Relaxed structures: FeB2

The outermost plane of Fe on both faces of a (10-10) film of FeB2 was replaced by Mn, Co or Ru. The film has 24 atoms in its cell. They relaxed, at the in-plane lattice that an earlier step gave it.

A (10-10) film of FeB2, about 10 Å thick, spin-polarized, relaxed in PBEsol (GPAW):
24
Lattice="2.7873 0 0 0 6.7033 0 0 0 21.0318" pbc="T T F"
B 1.394 0.458 6.642
B 1.394 2.894 6.642
Fe 1.394 5.027 6.651
B 0 3.697 7.192
B 0 6.358 7.192
Fe 0 1.676 7.409
B 0 0.351 8.911
B 0 3.001 8.911
Fe 0 5.027 8.914
Fe 1.394 1.676 9.715
B 1.394 3.743 9.711
B 1.394 6.311 9.711
B 1.394 0.392 11.321
B 1.394 2.96 11.321
Fe 1.394 5.027 11.317
Fe 0 1.676 12.118
B 0 3.702 12.121
B 0 6.353 12.121
Fe 0 5.027 13.623
B 0 0.345 13.84
B 0 3.007 13.84
Fe 1.394 1.676 14.381
B 1.394 3.81 14.389
B 1.394 6.245 14.389

A (10-10) film of FeB2, about 10 Å thick, with Mn for the outermost Fe, spin-polarized, relaxed in PBEsol (GPAW):
24
Lattice="2.7873 0 0 0 6.7033 0 0 0 20.748" pbc="T T F"
B 1.394 0.459 6.497
B 1.394 2.893 6.497
Mn 1.394 5.027 6.488
B 0 3.681 7.036
B 0 6.374 7.036
Fe 0 1.676 7.276
B 0 0.352 8.768
B 0 3 8.768
Fe 0 5.027 8.776
Fe 1.394 1.676 9.58
B 1.394 3.738 9.567
B 1.394 6.317 9.567
B 1.394 0.386 11.181
B 1.394 2.965 11.181
Fe 1.394 5.027 11.168
Fe 0 1.676 11.972
B 0 3.704 11.98
B 0 6.351 11.98
Fe 0 5.027 13.472
B 0 0.33 13.712
B 0 3.022 13.712
Mn 1.394 1.676 14.26
B 1.394 3.811 14.251
B 1.394 6.244 14.251

A (10-10) film of FeB2, about 10 Å thick, with Co for the outermost Fe, relaxed in PBEsol (GPAW):
24
Lattice="2.7873 0 0 0 6.7033 0 0 0 20.748" pbc="T T F"
B 1.394 0.448 6.491
B 1.394 2.904 6.491
Co 1.394 5.027 6.528
B 0 3.709 7.054
B 0 6.346 7.054
Fe 0 1.676 7.249
B 0 0.35 8.762
B 0 3.002 8.762
Fe 0 5.027 8.774
Fe 1.394 1.676 9.563
B 1.394 3.749 9.572
B 1.394 6.306 9.572
B 1.394 0.397 11.176
B 1.394 2.954 11.176
Fe 1.394 5.027 11.185
Fe 0 1.676 11.974
B 0 3.702 11.986
B 0 6.353 11.986
Fe 0 5.027 13.499
B 0 0.357 13.694
B 0 2.995 13.694
Co 1.394 1.676 14.22
B 1.394 3.8 14.257
B 1.394 6.255 14.257

A (10-10) film of FeB2, about 10 Å thick, with Co for the outermost Fe, relaxed in r2SCAN (GPAW):
24
Lattice="2.7873 0 0 0 6.7033 0 0 0 20.748" pbc="T T F"
B 1.394 0.453 6.494
B 1.394 2.899 6.494
Co 1.394 5.027 6.523
B 0 3.701 7.033
B 0 6.354 7.033
Fe 0 1.676 7.25
B 0 0.345 8.757
B 0 3.007 8.757
Fe 0 5.027 8.771
Fe 1.394 1.676 9.56
B 1.394 3.748 9.57
B 1.394 6.307 9.57
B 1.394 0.397 11.178
B 1.394 2.955 11.178
Fe 1.394 5.027 11.188
Fe 0 1.676 11.977
B 0 3.697 11.991
B 0 6.358 11.991
Fe 0 5.027 13.498
B 0 0.349 13.715
B 0 3.003 13.715
Co 1.394 1.676 14.225
B 1.394 3.804 14.254
B 1.394 6.251 14.254

A (10-10) film of FeB2, about 10 Å thick, with Ru for the outermost Fe, relaxed in PBEsol (GPAW):
24
Lattice="2.7873 0 0 0 6.7033 0 0 0 20.748" pbc="T T F"
Ru 1.394 5.027 6.346
B 1.394 0.559 6.444
B 1.394 2.793 6.444
B 0 3.643 7.043
B 0 6.412 7.043
Fe 0 1.676 7.286
Fe 0 5.027 8.737
B 0 0.348 8.778
B 0 3.004 8.778
Fe 1.394 1.676 9.575
B 1.394 3.753 9.565
B 1.394 6.302 9.565
B 1.394 0.401 11.183
B 1.394 2.951 11.183
Fe 1.394 5.027 11.173
Fe 0 1.676 12.011
B 0 3.7 11.97
B 0 6.355 11.97
Fe 0 5.027 13.462
B 0 0.291 13.705
B 0 3.061 13.705
B 1.394 3.911 14.304
B 1.394 6.144 14.304
Ru 1.394 1.676 14.402

A (10-10) film of FeB2, about 10 Å thick, with Ru for the outermost Fe, relaxed in r2SCAN (GPAW):
24
Lattice="2.7873 0 0 0 6.7033 0 0 0 20.748" pbc="T T F"
Ru 1.394 5.027 6.329
B 1.394 0.569 6.443
B 1.394 2.782 6.443
B 0 3.636 7.018
B 0 6.419 7.018
Fe 0 1.676 7.283
Fe 0 5.027 8.739
B 0 0.344 8.772
B 0 3.008 8.772
Fe 1.394 1.676 9.572
B 1.394 3.752 9.564
B 1.394 6.303 9.564
B 1.394 0.4 11.184
B 1.394 2.952 11.184
Fe 1.394 5.027 11.176
Fe 0 1.676 12.009
B 0 3.695 11.976
B 0 6.36 11.976
Fe 0 5.027 13.465
B 0 0.284 13.73
B 0 3.068 13.73
B 1.394 3.921 14.305
B 1.394 6.134 14.305
Ru 1.394 1.676 14.419
